Relaxed structures: N

The crystal structure of N was changed from Immm to P42/mnm, P63/mmc or Pa-3. The composition was held, and the atoms and the lattice relaxed within each structure's symmetry.

N (P63/mmc), relaxed in rev-vdW-DF2 (Quantum ESPRESSO) (doubtful: two programs disagree under rev-vdW-DF2):
{"group": "P6_3/mmc", "cell": {"a": 3.73, "c": 7.488}, "sites": [["N", "4f", "1/3", "2/3", 0.1762]]}

N (P63/mmc), relaxed in PBEsol+D3 (GPAW) (doubtful: it relaxed to a cell whose proportions differ from the given one's by over 8%):
{"group": "P6_3/mmc", "cell": {"a": 3.749, "c": 6.973}, "sites": [["N", "4f", "1/3", "2/3", 0.1711]]}

N (Pa-3), relaxed in rev-vdW-DF2 (Quantum ESPRESSO) (doubtful: two programs disagree under rev-vdW-DF2):
{"group": "Pa-3", "cell": {"a": 5.587}, "sites": [["N", "8c", 0.0571, 0.0571, 0.0571]]}

N (Pa-3), relaxed in PBEsol+D3 (GPAW):
{"group": "Pa-3", "cell": {"a": 5.397}, "sites": [["N", "8c", 0.0588, 0.0588, 0.0588]]}
